Relaxed structures: BAs

In BAs, one As atom in 16 was replaced by Ge, Sn or Sb. All runs used one cell of 32 atoms, in which the atoms and the lattice relaxed.

Ge substituting for As in BAs (F-43m), 1 in 16, relaxed in PBEsol (VASP):
{"group": "I-43m", "cell": {"a": 9.553}, "sites": [["As", "6b", 0, 0, 0.5], ["As", "24g", 0.0007, 0.2498, 0.2498], ["B", "8c", 0.1253, 0.1253, 0.1253], ["B", "24g", 0.1247, 0.1247, 0.6251], ["Ge", "2a", 0, 0, 0]]}

Sn substituting for As in BAs (F-43m), 1 in 16, relaxed in PBEsol (VASP):
{"group": "I-43m", "cell": {"a": 9.608}, "sites": [["As", "6b", 0, 0, 0.5], ["As", "24g", 0.0012, 0.2516, 0.2516], ["B", "8c", 0.1331, 0.1331, 0.1331], ["B", "24g", 0.1235, 0.1235, 0.6251], ["Sn", "2a", 0, 0, 0]]}

Sb substituting for As in BAs (F-43m), 1 in 16, relaxed in PBEsol (VASP):
{"group": "I-43m", "cell": {"a": 9.614}, "sites": [["As", "6b", 0, 0, 0.5], ["As", "24g", 0.0008, 0.252, 0.252], ["B", "8c", 0.1327, 0.1327, 0.1327], ["B", "24g", 0.1237, 0.1237, 0.6249], ["Sb", "2a", 0, 0, 0]]}
